Relaxed structures: In2Al6As3Sb5

One point defect at a time was put into In2Al6As3Sb5: Al vacancy (site 4 of 6); As-on-Sb antisite (site 3 of 5); Sb vacancy (site 4 of 5). The perfect cell has 48 atoms. Its lattice was held, and the atoms relaxed.

In2Al6As3Sb5 (R3m), relaxed in PBEsol:
{"group": "R3m", "cell": {"a": 4.294, "c": 84.265}, "sites": [["Al", "3a", 0, 0, 0.0007], ["Al", "3a", 0, 0, 0.1232], ["Al", "3a", 0, 0, 0.2496], ["Al", "3a", 0, 0, 0.3766], ["Al", "3a", 0, 0, 0.7525], ["Al", "3a", 0, 0, 0.8737], ["As", "3a", 0, 0, 0.1523], ["As", "3a", 0, 0, 0.6593], ["As", "3a", 0, 0, 0.7817], ["In", "3a", 0, 0, 0.4961], ["In", "3a", 0, 0, 0.6282], ["Sb", "3a", 0, 0, 0.0323], ["Sb", "3a", 0, 0, 0.281], ["Sb", "3a", 0, 0, 0.4082], ["Sb", "3a", 0, 0, 0.5296], ["Sb", "3a", 0, 0, 0.9054]]}

A neutral Al vacancy (site 4 of 6) in In2Al6As3Sb5 (R3m), 48-atom cell, relaxed in PBEsol:
47
Lattice="0.0001 7.4378 0 6.4413 3.719 0 -2.1471 -1.2397 -28.0883" pbc="T T T"
As -0.001 4.956 -27.496
As 4.295 4.959 -27.496
As 2.149 8.675 -27.496
In -0.005 4.955 -24.853
In 4.295 4.965 -24.852
In 2.153 8.674 -24.852
Sb 2.147 3.719 -23.654
Sb 0.001 7.437 -23.654
Sb 4.295 7.438 -23.629
Al 0 0.001 -20.979
Al 2.147 3.72 -20.979
Al 4.295 7.439 -20.946
Sb 0.01 2.475 -20.031
Sb 4.294 2.492 -20.031
Sb 2.137 6.194 -20.032
Al 0.011 2.475 -17.331
Al 4.294 2.495 -17.33
Al 2.136 6.194 -17.331
Sb -0.025 4.947 -16.402
Sb 4.294 4.99 -16.4
Sb 2.172 8.666 -16.402
In -0.165 4.867 -13.53
In 4.294 5.152 -13.527
In 2.312 8.586 -13.529
As 0 0.003 -12.885
As 2.147 3.722 -12.885
As 4.294 7.443 -12.063
Al 2.145 3.72 -10.432
Al 0.002 7.437 -10.432
As 0.036 2.457 -9.867
As 4.294 2.523 -9.868
As 2.113 6.178 -9.868
Al -0.015 2.484 -7.433
Al 2.159 6.203 -7.435
Al 4.294 9.896 -7.434
Sb -0.003 4.954 -6.424
Sb 4.293 4.958 -6.427
Sb 2.149 8.672 -6.426
Al 2.145 1.239 -3.756
Al 0.003 4.958 -3.754
Al 4.294 4.953 -3.757
Sb 2.148 3.716 -2.797
Sb 0 7.436 -2.797
Sb 4.294 7.435 -2.803
Al 2.148 3.717 -0.122
Al 0 7.437 -0.122
Al 4.294 7.436 -0.125

A neutral As-on-Sb antisite (site 3 of 5) in In2Al6As3Sb5 (R3m), 48-atom cell, relaxed in PBEsol:
48
Lattice="0.0001 7.4378 0 6.4413 3.719 0 -2.1471 -1.2397 -28.0883" pbc="T T T"
As 0 4.958 -27.456
As 2.147 8.677 -27.456
As 4.295 4.958 -27.437
In 0.001 4.958 -24.824
In 4.296 4.958 -24.797
In 2.148 8.676 -24.824
Sb 2.14 3.713 -23.641
Sb 0.01 7.432 -23.641
Sb 4.296 7.447 -23.641
Al 2.139 3.715 -20.986
Al 0.008 7.434 -20.986
Al 4.294 7.447 -20.986
Sb -0.015 2.471 -20.056
Sb 4.294 2.497 -20.056
Sb 2.162 6.19 -20.056
Al -0.117 2.412 -17.381
Al 4.294 2.614 -17.381
Al 2.263 6.131 -17.381
Sb 2.147 1.24 -16.551
Sb 0 4.959 -16.551
As 4.294 4.959 -16.537
In 4.294 4.959 -13.844
In 2.147 1.24 -13.741
In -0.001 4.959 -13.741
As -0.016 0.009 -12.881
As 2.162 3.728 -12.881
As 4.294 7.42 -12.881
Al -0.012 0.007 -10.423
Al 2.158 3.726 -10.423
Al 4.294 7.425 -10.423
As 0.007 2.483 -9.726
As 2.14 6.202 -9.727
As 4.294 9.909 -9.727
Al 0.003 2.481 -7.254
Al 2.144 6.2 -7.255
Al 4.294 9.914 -7.255
Sb 2.148 1.24 -6.316
Sb 0 4.959 -6.316
Sb 4.294 4.959 -6.326
Al 0 4.959 -3.653
Al 4.294 4.958 -3.66
Al 2.148 8.677 -3.653
Sb -0.001 0.002 -2.723
Sb 2.147 3.719 -2.723
Sb 4.296 7.436 -2.723
Al 0 0.003 -0.052
Al 2.145 3.718 -0.052
Al 4.297 7.436 -0.052

A neutral Sb vacancy (site 4 of 5) in In2Al6As3Sb5 (R3m), 48-atom cell, spin-polarized, relaxed in PBEsol:
47
Lattice="0.0001 7.4378 0 6.4413 3.719 0 -2.1471 -1.2397 -28.0883" pbc="T T T"
As -0.01 4.817 -27.597
As 4.301 4.817 -27.595
As 2.146 8.472 -27.606
In 0.009 4.871 -24.953
In 2.147 8.535 -24.961
In 4.285 4.87 -24.95
Sb 2.146 3.599 -23.755
Sb -0.013 7.347 -23.724
Sb 4.307 7.35 -23.726
Al 2.148 3.695 -21.07
Al -0.002 7.419 -21.047
Al 4.296 7.425 -21.049
Sb 0.001 2.468 -20.104
Sb 2.15 6.18 -20.113
Sb 4.291 9.909 -20.093
Al -0.005 2.529 -17.407
Al 4.293 2.538 -17.392
Al 2.155 6.244 -17.413
Sb 2.142 1.293 -16.473
Sb 0.007 5.015 -16.473
Sb 4.295 5.021 -16.438
In 2.134 1.373 -13.624
In 0.015 5.094 -13.624
In 4.295 5.1 -13.57
As 0.003 0.123 -12.678
As 2.146 3.842 -12.68
As 4.295 7.617 -12.71
Al -0.029 0.171 -10.192
Al 2.181 3.892 -10.194
Al 4.295 7.653 -10.232
As -0.037 2.654 -9.572
As 2.189 6.372 -9.567
As 4.296 2.724 -9.307
Al -0.532 2.649 -7.125
Al 2.693 6.363 -7.117
Al 4.297 2.871 -6.702
Sb 1.929 1.421 -6.326
Sb 0.225 5.141 -6.325
Al 4.286 4.524 -4.308
Al 0.028 4.732 -3.717
Al 2.109 8.449 -3.718
Sb 4.29 7.037 -3.082
Sb 2.222 3.517 -2.853
Sb -0.087 7.237 -2.856
Al 4.293 7.21 -0.336
Al 2.181 3.575 -0.199
Al 6.404 11.014 -0.199
